Relaxed structures: MgZr4Cu

In MgZr4Cu, every Cu atom was replaced by Zn or Ag. Each began in the structure of MgZr4Cu, and the atoms and the lattice relaxed within its symmetry.

MgZr4Cu (P4/mmm), relaxed in BEEF-vdW (VASP):
{"group": "P4/mmm", "cell": {"a": 3.173, "c": 12.773}, "sites": [["Cu", "1d", 0.5, 0.5, 0.5], ["Mg", "1a", 0, 0, 0], ["Zr", "2g", 0, 0, 0.3608], ["Zr", "2h", 0.5, 0.5, 0.1878]]}

MgZr4Cu (P4/mmm), relaxed in LDA (VASP):
{"group": "P4/mmm", "cell": {"a": 3.077, "c": 12.628}, "sites": [["Cu", "1d", 0.5, 0.5, 0.5], ["Mg", "1a", 0, 0, 0], ["Zr", "2g", 0, 0, 0.3631], ["Zr", "2h", 0.5, 0.5, 0.1886]]}

MgZr4Zn (P4/mmm), relaxed in PBEsol (our DFT code):
{"group": "P4/mmm", "cell": {"a": 3.13, "c": 12.849}, "sites": [["Mg", "1a", 0, 0, 0], ["Zn", "1d", 0.5, 0.5, 0.5], ["Zr", "2g", 0, 0, 0.358], ["Zr", "2h", 0.5, 0.5, 0.1855]]}

MgZr4Zn (P4/mmm), relaxed in BEEF-vdW (VASP):
{"group": "P4/mmm", "cell": {"a": 3.201, "c": 12.841}, "sites": [["Mg", "1a", 0, 0, 0], ["Zn", "1d", 0.5, 0.5, 0.5], ["Zr", "2g", 0, 0, 0.3563], ["Zr", "2h", 0.5, 0.5, 0.1841]]}

MgZr4Zn (P4/mmm), relaxed in LDA (VASP) (doubtful: it relaxed to a cell whose proportions differ from the given one's by over 8%):
{"group": "P4/mmm", "cell": {"a": 2.996, "c": 13.461}, "sites": [["Mg", "1a", 0, 0, 0], ["Zn", "1d", 0.5, 0.5, 0.5], ["Zr", "2g", 0, 0, 0.3531], ["Zr", "2h", 0.5, 0.5, 0.1824]]}

MgZr4Zn (P4/mmm), relaxed in r2SCAN+SOC (our DFT code):
{"group": "P4/mmm", "cell": {"a": 3.219, "c": 12.655}, "sites": [["Mg", "1a", 0, 0, 0], ["Zn", "1d", 0.5, 0.5, 0.5], ["Zr", "2g", 0, 0, 0.3583], ["Zr", "2h", 0.5, 0.5, 0.1861]]}

MgZr4Zn (P4/mmm), relaxed in HSE06 (our DFT code):
{"group": "P4/mmm", "cell": {"a": 3.237, "c": 12.599}, "sites": [["Mg", "1a", 0, 0, 0], ["Zn", "1d", 0.5, 0.5, 0.5], ["Zr", "2g", 0, 0, 0.3567], ["Zr", "2h", 0.5, 0.5, 0.1875]]}

MgZr4Ag (P4/mmm), relaxed in PBEsol (our DFT code):
{"group": "P4/mmm", "cell": {"a": 3.06, "c": 13.681}, "sites": [["Ag", "1d", 0.5, 0.5, 0.5], ["Mg", "1a", 0, 0, 0], ["Zr", "2g", 0, 0, 0.346], ["Zr", "2h", 0.5, 0.5, 0.1831]]}

MgZr4Ag (P4/mmm), relaxed in BEEF-vdW (VASP):
{"group": "P4/mmm", "cell": {"a": 3.124, "c": 13.805}, "sites": [["Ag", "1d", 0.5, 0.5, 0.5], ["Mg", "1a", 0, 0, 0], ["Zr", "2g", 0, 0, 0.3428], ["Zr", "2h", 0.5, 0.5, 0.1814]]}

MgZr4Ag (P4/mmm), relaxed in LDA (VASP):
{"group": "P4/mmm", "cell": {"a": 3.009, "c": 13.666}, "sites": [["Ag", "1d", 0.5, 0.5, 0.5], ["Mg", "1a", 0, 0, 0], ["Zr", "2g", 0, 0, 0.3455], ["Zr", "2h", 0.5, 0.5, 0.1815]]}

MgZr4Ag (P4/mmm), relaxed in r2SCAN+SOC (our DFT code):
{"group": "P4/mmm", "cell": {"a": 3.148, "c": 13.511}, "sites": [["Ag", "1d", 0.5, 0.5, 0.5], ["Mg", "1a", 0, 0, 0], ["Zr", "2g", 0, 0, 0.3473], ["Zr", "2h", 0.5, 0.5, 0.1848]]}

MgZr4Ag (P4/mmm), relaxed in HSE06 (our DFT code):
{"group": "P4/mmm", "cell": {"a": 3.162, "c": 13.59}, "sites": [["Ag", "1d", 0.5, 0.5, 0.5], ["Mg", "1a", 0, 0, 0], ["Zr", "2g", 0, 0, 0.3471], ["Zr", "2h", 0.5, 0.5, 0.1895]]}

MgZr4Ag (P4/mmm), held on the lattice of MgZr4Cu, relaxed in r2SCAN (our DFT code):
{"group": "P4/mmm", "cell": {"a": 3.169, "c": 12.713}, "sites": [["Ag", "1d", 0.5, 0.5, 0.5], ["Mg", "1a", 0, 0, 0], ["Zr", "2g", 0, 0, 0.3461], ["Zr", "2h", 0.5, 0.5, 0.1779]]}

MgZr4Ag (P4/mmm), held on the lattice of MgZr4Cu, relaxed in PBEsol (our DFT code):
{"group": "P4/mmm", "cell": {"a": 3.116, "c": 12.687}, "sites": [["Ag", "1d", 0.5, 0.5, 0.5], ["Mg", "1a", 0, 0, 0], ["Zr", "2g", 0, 0, 0.3463], ["Zr", "2h", 0.5, 0.5, 0.1774]]}

MgZr4Ag (P4/mmm), held on the lattice of MgZr4Cu, relaxed in BEEF-vdW (VASP):
{"group": "P4/mmm", "cell": {"a": 3.173, "c": 12.773}, "sites": [["Ag", "1d", 0.5, 0.5, 0.5], ["Mg", "1a", 0, 0, 0], ["Zr", "2g", 0, 0, 0.3433], ["Zr", "2h", 0.5, 0.5, 0.1754]]}

MgZr4Ag (P4/mmm), held on the lattice of MgZr4Cu, relaxed in LDA (VASP):
{"group": "P4/mmm", "cell": {"a": 3.077, "c": 12.628}, "sites": [["Ag", "1d", 0.5, 0.5, 0.5], ["Mg", "1a", 0, 0, 0], ["Zr", "2g", 0, 0, 0.3462], ["Zr", "2h", 0.5, 0.5, 0.1762]]}

MgZr4Ag (P4/mmm), held on the lattice of MgZr4Cu, relaxed in r2SCAN+SOC (our DFT code):
{"group": "P4/mmm", "cell": {"a": 3.169, "c": 12.713}, "sites": [["Ag", "1d", 0.5, 0.5, 0.5], ["Mg", "1a", 0, 0, 0], ["Zr", "2g", 0, 0, 0.346], ["Zr", "2h", 0.5, 0.5, 0.1777]]}

MgZr4Ag (P4/mmm), held on the lattice of MgZr4Cu, relaxed in HSE06 (our DFT code):
{"group": "P4/mmm", "cell": {"a": 3.165, "c": 12.865}, "sites": [["Ag", "1d", 0.5, 0.5, 0.5], ["Mg", "1a", 0, 0, 0], ["Zr", "2g", 0, 0, 0.344], ["Zr", "2h", 0.5, 0.5, 0.1792]]}
